Relaxed structures: FeCoO4

Sheets with different numbers of (100) layers were taken from layered FeCoO4, stacked as in the bulk. Indices refer to the conventional cell of the ordered crystal (P2/m). On the hexagonal axes of the simpler crystal in which Fe and Co aren't told apart, (100) is of the type {0001}. Each sheet stands free in vacuum, and its atoms and in-plane lattice relaxed.

FeCoO4 (P2/m), spin-polarized, relaxed in PBE+D3(BJ) (VASP):
{"group": "P2/m", "cell": {"a": 4.802, "b": 2.81, "c": 4.862, "beta": 109.53}, "sites": [["Co", "1e", 0.5, 0.5, 0], ["Fe", "1g", 0.5, 0, 0.5], ["O", "2m", 0.2916, 0, 0.7621], ["O", "2n", 0.2867, 0.5, 0.263]]}

FeCoO4 (P2/m), spin-polarized, relaxed in optB88-vdW (SIESTA):
{"group": "P2/m", "cell": {"a": 4.619, "b": 2.819, "c": 4.879, "beta": 110.27}, "sites": [["Co", "1e", 0.5, 0.5, 0], ["Fe", "1g", 0.5, 0, 0.5], ["O", "2m", 0.281, 0, 0.7581], ["O", "2n", 0.2761, 0.5, 0.2608]]}

A sheet of FeCoO4 (P2/m), 1 layer, spin-polarized, relaxed in PBE+D3(BJ) (VASP):
6
Lattice="2.8083 0 0 0 4.8568 0 0 0 14.9274" pbc="T T F"
O 1.404 0.828 6.493
O 0 3.243 6.516
Fe 0 1.636 7.464
Co 1.404 4.065 7.464
O 0 0.029 8.412
O 1.404 2.445 8.435

A sheet of FeCoO4 (P2/m), 1 layer, spin-polarized, relaxed in optB88-vdW (SIESTA):
6
Lattice="2.8096 0 0 0 4.8571 0 0 0 14.9274" pbc="T T F"
O 1.405 0.832 6.486
O 0 3.238 6.508
Fe 0 1.636 7.464
Co 1.405 4.065 7.464
O 0 0.034 8.42
O 1.405 2.441 8.441

A sheet of FeCoO4 (P2/m), 2 layers, spin-polarized, relaxed in PBE+D3(BJ) (VASP):
12
Lattice="2.8084 0 0 0 4.8592 0 0 0 19.4859" pbc="T T F"
O 1.404 0.87 6.481
O 0 3.287 6.504
Fe 0 1.68 7.452
Co 1.404 4.109 7.453
O 0 0.071 8.397
O 1.404 2.488 8.419
O 0 1.618 11.089
O 1.404 4.06 11.066
Fe 0 0.009 12.034
Co 1.404 2.439 12.033
O 1.404 0.819 13.004
O 0 3.261 12.982

A sheet of FeCoO4 (P2/m), 2 layers, spin-polarized, relaxed in optB88-vdW (SIESTA):
12
Lattice="2.8132 0 0 0 4.8723 0 0 0 19.4859" pbc="T T F"
O 1.407 0.858 6.594
O 0 3.27 6.615
Fe 0 1.665 7.569
Co 1.407 4.1 7.568
O 0 0.057 8.519
O 1.407 2.473 8.542
O 1.407 4.093 10.944
O 0 1.636 10.966
Fe 0 0.028 11.917
Co 1.407 2.466 11.918
O 1.407 0.836 12.891
O 0 3.295 12.871
